Monoclinic Y2GeSiO7 from first principles

Y2GeSiO7 was derived from In2GeSiO7 (Cm; itself made from In2Ge2O7 by substitution) by replacing In by Y.

Structure relaxed by PBE in a DFT program. Also run on that structure: the hybrid PBEsol0 and r2SCAN. Relaxed separately: the machine-learned potential MACE-MPA-0.

Computing times, on virtual CPUs of a shared Intel Xeon (Granite Rapids) server
Method | k-points | One run
PBE | 5×5×6 | 98 s on 1 CPU
r2SCAN | 5×5×6 | 73 s on 1 CPU
PBEsol0 | 3×3×3 | 3.8 min on 1 CPU
MACE-MPA-0 | n/a | under 1 s on 1 CPU
One run is the wall time to compute the 11-atom cell from scratch, at fixed geometry with those k-points, plus any analysis of its bands, orbitals and charges, which differs between methods.

data_Y2GeSiO7
_symmetry_space_group_name_H-M 'Cm'
_symmetry_Int_Tables_number 8
_cell_length_a 6.985
_cell_length_b 9.153
_cell_length_c 4.894
_cell_angle_alpha 90
_cell_angle_beta 102.23
_cell_angle_gamma 90
loop_
_atom_site_label
_atom_site_fract_x
_atom_site_fract_y
_atom_site_fract_z
O1 0.2346 0.1482 0.2203
O2 0.2601 0.3408 0.7882
O3 0.0109 0 0.505
O4 0.39 0 0.7052
O5 0.612 0 0.2673
Si1 0.2233 0 0.4104
Ge1 0.7776 0 0.5915
Y1 0.4984 0.1928 0.0018

Y has 6 O at 2.23 to 2.35 Å; Si has 4 O at 1.65 to 1.66 Å; Ge has 4 O at 1.75 to 1.77 Å.

Band gap (eV): PBE gives 4.41, PBEsol0 gives 6.75, r2SCAN gives 4.99
Formation energy (eV/atom): PBE gives −2.902, MACE-MPA-0 gives −3.077
Volume per atom (Å³): PBE gives 13.90, MACE-MPA-0 gives 13.98
Harmonic-mean electron mass (m_e): PBE gives 0.487, r2SCAN gives 0.484

In PBE the gap is direct; the valence edge is mainly O p.

At 0 K, MACE-MPA-0 finds no imaginary vibration in a supercell of 22 atoms.